Relaxed structures: YCuS2

The crystal structure of YCuS2 was changed from C2/m to P3m1 or Pnma. The composition was held, and the atoms and the lattice relaxed within each structure's symmetry.

YCuS2 (P3m1), relaxed in PBEsol:
{"group": "P3m1", "cell": {"a": 3.862, "c": 6.036}, "sites": [["Cu", "1b", "1/3", "2/3", 0.3853], ["S", "1b", "1/3", "2/3", 0.7611], ["S", "1c", "2/3", "1/3", 0.2745], ["Y", "1a", 0, 0, 0.9996]]}

YCuS2 (Pnma), relaxed in HSE06:
{"group": "Pnma", "cell": {"a": 13.472, "b": 3.968, "c": 6.266}, "sites": [["Cu", "4c", 0.0478, 0.75, 0.3828], ["S", "4c", 0.0375, 0.75, 0.7583], ["S", "4c", 0.2044, 0.75, 0.2345], ["Y", "4c", 0.1348, 0.25, 0.9947]]}

YCuS2 (Pnma), relaxed in PBEsol:
{"group": "Pnma", "cell": {"a": 13.296, "b": 3.896, "c": 6.169}, "sites": [["Cu", "4c", 0.0415, 0.75, 0.3713], ["S", "4c", 0.0411, 0.75, 0.7505], ["S", "4c", 0.2026, 0.75, 0.2478], ["Y", "4c", 0.1328, 0.25, 0.0022]]}
